Relaxed structures: YB2

In YB2, one Y atom in 18 was replaced by Sb, Gd or Re. All runs used one cell of 54 atoms, in which the atoms and the lattice relaxed.

Sb substituting for Y in YB2 (P6/mmm), 1 in 18, relaxed in PBEsol:
{"group": "R-3m", "cell": {"a": 9.754, "c": 23.137}, "sites": [["B", "18h", 0.1085, 0.5543, 0.7543], ["B", "18h", 0.1086, 0.5543, 0.5792], ["B", "18h", 0.1099, 0.5549, 0.9182], ["B", "18h", 0.11, 0.555, 0.082], ["B", "18h", 0.1101, 0.5551, 0.4162], ["B", "18h", 0.1102, 0.5551, 0.2503], ["Sb", "3a", 0, 0, 0], ["Y", "3b", 0, 0, 0.5], ["Y", "6c", 0, 0, 0.1664], ["Y", "6c", 0, 0, 0.3333], ["Y", "18f", 0, 0.3285, 0], ["Y", "18g", 0, 0.332, 0.5]]}

Sb substituting for Y in YB2 (P6/mmm), 1 in 18, relaxed in r2SCAN:
{"group": "R-3m", "cell": {"a": 9.829, "c": 23.406}, "sites": [["B", "18h", 0.1083, 0.5542, 0.7544], ["B", "18h", 0.1085, 0.5542, 0.5792], ["B", "18h", 0.1097, 0.5549, 0.0821], ["B", "18h", 0.1098, 0.5549, 0.9181], ["B", "18h", 0.1099, 0.5549, 0.2502], ["B", "18h", 0.11, 0.555, 0.4162], ["Sb", "3a", 0, 0, 0], ["Y", "3b", 0, 0, 0.5], ["Y", "6c", 0, 0, 0.1663], ["Y", "6c", 0, 0, 0.3334], ["Y", "18f", 0, 0.3286, 0], ["Y", "18g", 0, 0.332, 0.5]]}

Sb substituting for Y in YB2 (P6/mmm), 1 in 18, relaxed in HSE06:
{"group": "R-3m", "cell": {"a": 9.804, "c": 23.268}, "sites": [["B", "18h", 0.1084, 0.5542, 0.7543], ["B", "18h", 0.1086, 0.5543, 0.5793], ["B", "18h", 0.1096, 0.5548, 0.2502], ["B", "18h", 0.1097, 0.5548, 0.0821], ["B", "18h", 0.1099, 0.555, 0.918], ["B", "18h", 0.11, 0.555, 0.4162], ["Sb", "3a", 0, 0, 0], ["Y", "3b", 0, 0, 0.5], ["Y", "6c", 0, 0, 0.166], ["Y", "6c", 0, 0, 0.3334], ["Y", "18f", 0, 0.329, 0], ["Y", "18g", 0, 0.332, 0.5]]}

Sb substituting for Y in YB2 (P6/mmm), 1 in 18, relaxed in HSEsol:
{"group": "R-3m", "cell": {"a": 9.756, "c": 23.125}, "sites": [["B", "18h", 0.1085, 0.5543, 0.7544], ["B", "18h", 0.1087, 0.5543, 0.5792], ["B", "18h", 0.1097, 0.5549, 0.082], ["B", "18h", 0.1098, 0.5549, 0.2502], ["B", "18h", 0.1099, 0.555, 0.9181], ["B", "18h", 0.11, 0.555, 0.4162], ["Sb", "3a", 0, 0, 0], ["Y", "3b", 0, 0, 0.5], ["Y", "6c", 0, 0, 0.1661], ["Y", "6c", 0, 0, 0.3334], ["Y", "18f", 0, 0.3289, 0], ["Y", "18g", 0, 0.332, 0.5]]}

Gd substituting for Y in YB2 (P6/mmm), 1 in 18, spin-polarized, relaxed in PBEsol:
{"group": "R-3m", "cell": {"a": 9.821, "c": 22.976}, "sites": [["B", "18h", 0.1108, 0.5554, 0.5831], ["B", "18h", 0.1108, 0.5554, 0.7502], ["B", "18h", 0.1111, 0.2221, 0.5833], ["B", "18h", 0.1111, 0.5555, 0.9167], ["B", "18h", 0.1111, 0.2222, 0.75], ["B", "18h", 0.1111, 0.2222, 0.4167], ["Gd", "3a", 0, 0, 0], ["Y", "3b", 0, 0, 0.5], ["Y", "6c", 0, 0, 0.1667], ["Y", "6c", 0, 0, 0.3333], ["Y", "18f", 0, 0.3331, 0], ["Y", "18g", 0, 0.3332, 0.5]]}

Gd substituting for Y in YB2 (P6/mmm), 1 in 18, spin-polarized, relaxed in r2SCAN:
{"group": "R-3m", "cell": {"a": 9.899, "c": 23.227}, "sites": [["B", "18h", 0.1107, 0.5553, 0.7503], ["B", "18h", 0.1107, 0.5553, 0.583], ["B", "18h", 0.1111, 0.2221, 0.5833], ["B", "18h", 0.1111, 0.2222, 0.4166], ["B", "18h", 0.1111, 0.5555, 0.9167], ["B", "18h", 0.1111, 0.2222, 0.75], ["Gd", "3a", 0, 0, 0], ["Y", "3b", 0, 0, 0.5], ["Y", "6c", 0, 0, 0.1667], ["Y", "6c", 0, 0, 0.3333], ["Y", "18f", 0, 0.3331, 0], ["Y", "18g", 0, 0.3332, 0.5]]}

Gd substituting for Y in YB2 (P6/mmm), 1 in 18, spin-polarized, relaxed in HSE06:
{"group": "R-3m", "cell": {"a": 9.875, "c": 23.104}, "sites": [["B", "18h", 0.1106, 0.5553, 0.583], ["B", "18h", 0.1106, 0.5553, 0.7504], ["B", "18h", 0.1111, 0.2221, 0.5833], ["B", "18h", 0.1111, 0.2222, 0.4167], ["B", "18h", 0.1111, 0.2222, 0.75], ["B", "18h", 0.1111, 0.2222, 0.25], ["Gd", "3a", 0, 0, 0], ["Y", "3b", 0, 0, 0.5], ["Y", "6c", 0, 0, 0.1667], ["Y", "6c", 0, 0, 0.3333], ["Y", "18f", 0, 0.3333, 0], ["Y", "18g", 0, 0.3332, 0.5]]}

Gd substituting for Y in YB2 (P6/mmm), 1 in 18, spin-polarized, relaxed in HSEsol:
{"group": "R-3m", "cell": {"a": 9.829, "c": 22.961}, "sites": [["B", "18h", 0.1106, 0.5553, 0.583], ["B", "18h", 0.1106, 0.5553, 0.7504], ["B", "18h", 0.1111, 0.2221, 0.5833], ["B", "18h", 0.1111, 0.2222, 0.4167], ["B", "18h", 0.1111, 0.2222, 0.75], ["B", "18h", 0.1111, 0.2222, 0.25], ["Gd", "3a", 0, 0, 0], ["Y", "3b", 0, 0, 0.5], ["Y", "6c", 0, 0, 0.1667], ["Y", "6c", 0, 0, 0.3333], ["Y", "18f", 0, 0.3332, 0], ["Y", "18g", 0, 0.3332, 0.5]]}

Re substituting for Y in YB2 (P6/mmm), 1 in 18, relaxed in PBEsol:
{"group": "R-3m", "cell": {"a": 9.748, "c": 22.704}, "sites": [["B", "18h", 0.1074, 0.2147, 0.9186], ["B", "18h", 0.1075, 0.2151, 0.0815], ["B", "18h", 0.11, 0.555, 0.083], ["B", "18h", 0.1101, 0.555, 0.9174], ["B", "18h", 0.1106, 0.5553, 0.2508], ["B", "18h", 0.1109, 0.5554, 0.4153], ["Re", "3a", 0, 0, 0], ["Y", "3b", 0, 0, 0.5], ["Y", "6c", 0, 0, 0.1674], ["Y", "6c", 0, 0, 0.3336], ["Y", "18f", 0, 0.3287, 0], ["Y", "18g", 0, 0.3347, 0.5]]}

Re substituting for Y in YB2 (P6/mmm), 1 in 18, relaxed in r2SCAN:
{"group": "R-3m", "cell": {"a": 9.819, "c": 22.975}, "sites": [["B", "18h", 0.1069, 0.2138, 0.9181], ["B", "18h", 0.107, 0.2141, 0.0819], ["B", "18h", 0.1095, 0.5547, 0.9174], ["B", "18h", 0.1098, 0.5549, 0.0829], ["B", "18h", 0.1105, 0.5553, 0.4153], ["B", "18h", 0.1107, 0.5553, 0.2509], ["Re", "3a", 0, 0, 0], ["Y", "3b", 0, 0, 0.5], ["Y", "6c", 0, 0, 0.1682], ["Y", "6c", 0, 0, 0.3336], ["Y", "18f", 0, 0.3279, 0], ["Y", "18g", 0, 0.3344, 0.5]]}

Re substituting for Y in YB2 (P6/mmm), 1 in 18, relaxed in HSE06:
{"group": "R-3m", "cell": {"a": 9.79, "c": 22.845}, "sites": [["B", "18h", 0.1069, 0.2139, 0.9181], ["B", "18h", 0.107, 0.2141, 0.0819], ["B", "18h", 0.1094, 0.5547, 0.9173], ["B", "18h", 0.1099, 0.5549, 0.0829], ["B", "18h", 0.1103, 0.5552, 0.4153], ["B", "18h", 0.1106, 0.5553, 0.251], ["Re", "3a", 0, 0, 0], ["Y", "3b", 0, 0, 0.5], ["Y", "6c", 0, 0, 0.1682], ["Y", "6c", 0, 0, 0.3335], ["Y", "18f", 0, 0.3279, 0], ["Y", "18g", 0, 0.3343, 0.5]]}

Re substituting for Y in YB2 (P6/mmm), 1 in 18, relaxed in HSEsol:
{"group": "R-3m", "cell": {"a": 9.746, "c": 22.699}, "sites": [["B", "18h", 0.107, 0.2141, 0.9182], ["B", "18h", 0.1072, 0.2143, 0.0818], ["B", "18h", 0.1096, 0.5548, 0.9174], ["B", "18h", 0.1099, 0.555, 0.0829], ["B", "18h", 0.1105, 0.5552, 0.4153], ["B", "18h", 0.1106, 0.5553, 0.251], ["Re", "3a", 0, 0, 0], ["Y", "3b", 0, 0, 0.5], ["Y", "6c", 0, 0, 0.1679], ["Y", "6c", 0, 0, 0.3335], ["Y", "18f", 0, 0.328, 0], ["Y", "18g", 0, 0.3344, 0.5]]}
